Mg2MnVF10 (P21/c)

The starting structure is that of CdMnF5 (P21/c), with the Mn on one of its sites replaced by V, and Cd replaced by Mg.

Method
VASP relaxed the atoms and the lattice in PBE+U, with PBE PAW potentials (F, Mg, V_pv, Mn_pv), a 520 eV cutoff, Gaussian smearing of 0.05 eV, U = 3.25 eV on V d, U = 3.9 eV on Mn d and 3×4×3 k-points along the computed cell's own vectors. r2SCAN was run once at that geometry, with no U, from the same starting spins. The spins are collinear and spin–orbit coupling is left out, so no moment has an orbital part. An atom's moment is the part within a sphere round it, so the atoms' moments needn't add up to the cell's. In a test, such moments on V to Ni lay typically 0.2 to 0.4 μB from measured ordered moments. In a test, a search of spin orders like the one below ended with antiparallel spins for three in four known antiferromagnets, and with parallel ones for seven in eight ferromagnets.

Computing times, on virtual CPUs of a shared Intel Xeon server
Method | k-points | Work | Runs | Total CPU time
PBE+U (VASP) | 3×4×3 | 1 cell of 28 atoms, relaxed | 6 | 21 h
r2SCAN (VASP) | 3×4×3 | 1 cell of 28 atoms, fixed geometry | 1 | 13 h
A total includes any relaxation, mostly from another method's geometry, and further runs for band edges, spin states, other properties or references, whose cells and meshes can differ.

The PBE+U formation energy is against the pure elements, each relaxed by the same method but with no U on V or Mn. It includes the fitted corrections of Wang et al. (2021) that the Materials Project uses: −0.462 eV for each F, −1.700 eV for each V and −1.668 eV for each Mn. In a test on known compounds, such values lay typically 0.05 eV per atom from measured enthalpies, and over 0.18 in one case of ten. It doesn't show whether the crystal is stable against other compounds.

Structure
The crystal is monoclinic (P21/c). Its 28-atom cell in extended XYZ format, in Å:
28
Lattice="7.7574 0 0.0192 0 6.1165 0 -3.7987 0 7.6693" pbc="T T T"
F 0.348 4.257 0.15
F -1.551 4.918 3.984
F 3.84 3.917 3.831
F 1.941 5.257 7.665
F -0.579 4.289 7.526
F 3.611 1.86 7.539
F 1.32 4.886 3.691
F -0.13 0.178 1.85
F 1.974 3.248 5.766
F 4.089 5.938 5.839
F 2.639 1.231 3.997
F 0.119 2.199 3.858
F -2.03 2.88 5.684
F 5.988 3.237 2.004
F 1.985 2.868 1.923
F 5.51 1.199 3.704
F 2.018 0.859 0.023
F 3.873 5.926 1.931
F 4.538 1.827 0.163
F 0.086 0.19 5.757
Mg 5.921 3.225 0.024
Mg -0.063 0.166 3.83
Mg 4.022 5.95 3.859
Mg -1.962 2.892 7.665
V 3.879 0 0.01
V 1.979 3.058 3.844
Mn -1.899 3.058 3.835
Mn 0 0 0

Spin moments in μB, in the same order of atoms:
PBE+U: 0.00 0.00 0.03 −0.03 0.00 0.00 0.00 0.00 0.00 0.00 0.00 0.03 0.00 0.00 0.00 0.00 −0.03 0.00 0.00 0.00 0.00 0.00 0.00 0.00 1.89 −1.89 3.82 −3.82
r2SCAN: −0.01 0.01 0.03 −0.03 0.00 −0.01 0.00 −0.02 0.00 −0.02 0.00 0.03 0.02 0.02 0.00 0.01 −0.03 0.00 0.00 0.00 0.00 0.00 0.00 0.00 1.81 −1.81 3.79 −3.79

Results
Net spin moment of the 28-atom cell: PBE+U gives 0.00 μB, r2SCAN gives 0.00 μB
Formation energy: PBE+U gives −3.342 eV/atom
Volume: PBE+U gives 13.01 Å³ per atom

In PBE+U the state given has antiparallel spins that cancel, and a gap at the computed k-points. Its spins started with sizes of 3 μB on V and 5 μB on Mn. The crystal was first relaxed from a start with parallel spins, and two other patterns of signs were then tried at that geometry. The lower lay 3 meV per atom of Mn or V below the first state, so it was relaxed in its turn and is the one given. The first had parallel spins, with a net moment of 12.00 μB for this cell. So small a difference leaves the true order open. The relaxation kept the symmetry of the atoms and their starting spins. Any distortions of under 0.02 Å were then averaged out.